Relaxed structures: Cs2SnCl3Br

In Cs2SnCl3Br, every Sn atom was replaced by Cu or Ge. Each began in the structure of Cs2SnCl3Br, and the atoms and the lattice relaxed within its symmetry.

Cs2SnCl3Br (I4mm), relaxed in WC (SIESTA):
{"group": "I4mm", "cell": {"a": 5.462, "c": 17.318}, "sites": [["Br", "2a", 0, 0, 0.1967], ["Cl", "2a", 0, 0, 0.5262], ["Cl", "4b", 0, 0.5, 0.3638], ["Cs", "2a", 0, 0, 0.72], ["Cs", "2a", 0, 0, 0.9985], ["Sn", "2a", 0, 0, 0.3671]]}

Cs2CuCl3Br (I4mm), unstable to distortion according to a learned potential, relaxed in WC (SIESTA):
{"group": "I4mm", "cell": {"a": 4.983, "c": 16.558}, "sites": [["Br", "2a", 0, 0, 0.215], ["Cl", "2a", 0, 0, 0.507], ["Cl", "4b", 0, 0.5, 0.3629], ["Cs", "2a", 0, 0, 0.0006], ["Cs", "2a", 0, 0, 0.722], ["Cu", "2a", 0, 0, 0.3657]]}

Cs2GeCl3Br (I4mm), unstable to distortion according to a learned potential, relaxed in WC (SIESTA):
{"group": "I4mm", "cell": {"a": 5.204, "c": 17.203}, "sites": [["Br", "2a", 0, 0, 0.2026], ["Cl", "2a", 0, 0, 0.5182], ["Cl", "4b", 0, 0.5, 0.3638], ["Cs", "2a", 0, 0, 0.0005], ["Cs", "2a", 0, 0, 0.7203], ["Ge", "2a", 0, 0, 0.3669]]}

Cs2GeCl3Br (I4mm), held on the lattice of Cs2SnCl3Br, relaxed in WC (SIESTA):
{"group": "I4mm", "cell": {"a": 5.458, "c": 17.326}, "sites": [["Br", "2a", 0, 0, 0.2038], ["Cl", "2a", 0, 0, 0.5153], ["Cl", "4b", 0, 0.5, 0.3647], ["Cs", "2a", 0, 0, 0.7231], ["Cs", "2a", 0, 0, 0.9974], ["Ge", "2a", 0, 0, 0.367]]}
